Relaxed structures: GaAl

Biaxial strain was applied to GaAl in the (10-10) plane. Positive strain is tensile. Indices refer to the conventional cell of the ordered crystal (R-3m). On the cubic axes of the simpler crystal in which Al and Ga aren't told apart, (10-10) is of the type {211}. The atoms and the rest of the lattice relaxed, so that the only stress is the imposed one.

GaAl (R-3m), relaxed in PBE (GPAW) (doubtful):
{"group": "R-3m", "cell": {"a": 2.973, "c": 13.804}, "sites": [["Al", "3a", 0, 0, 0], ["Ga", "3b", 0, 0, 0.5]]}

GaAl (R-3m), -3% biaxial strain in the (10-10) plane, relaxed in PBE (GPAW) (doubtful):
{"group": "C2/m", "cell": {"a": 5.42, "b": 2.885, "c": 4.882, "beta": 113.99}, "sites": [["Al", "2a", 0, 0, 0], ["Ga", "2d", 0, 0.5, 0.5]]}

GaAl (R-3m), -1.5% biaxial strain in the (10-10) plane, relaxed in PBE (GPAW) (doubtful):
{"group": "C2/m", "cell": {"a": 5.251, "b": 2.929, "c": 4.878, "beta": 111.72}, "sites": [["Al", "2a", 0, 0, 0], ["Ga", "2d", 0, 0.5, 0.5]]}

GaAl (R-3m), +1.5% biaxial strain in the (10-10) plane, relaxed in PBE (GPAW) (doubtful):
{"group": "C2/m", "cell": {"a": 5.013, "b": 3.018, "c": 4.936, "beta": 108.92}, "sites": [["Al", "2a", 0, 0, 0], ["Ga", "2d", 0, 0.5, 0.5]]}

GaAl (R-3m), +3% biaxial strain in the (10-10) plane, relaxed in PBE (GPAW) (doubtful):
{"group": "C2/m", "cell": {"a": 4.877, "b": 3.063, "c": 4.932, "beta": 106.3}, "sites": [["Al", "2a", 0, 0, 0], ["Ga", "2d", 0, 0.5, 0.5]]}

GaAl (R-3m), +3% biaxial strain in the (10-10) plane, other dimensions held, relaxed in PBE (GPAW) (doubtful):
{"group": "C2/m", "cell": {"a": 5.151, "b": 3.063, "c": 5.04, "beta": 109.92}, "sites": [["Al", "2a", 0, 0, 0], ["Ga", "2d", 0, 0.5, 0.5]]}
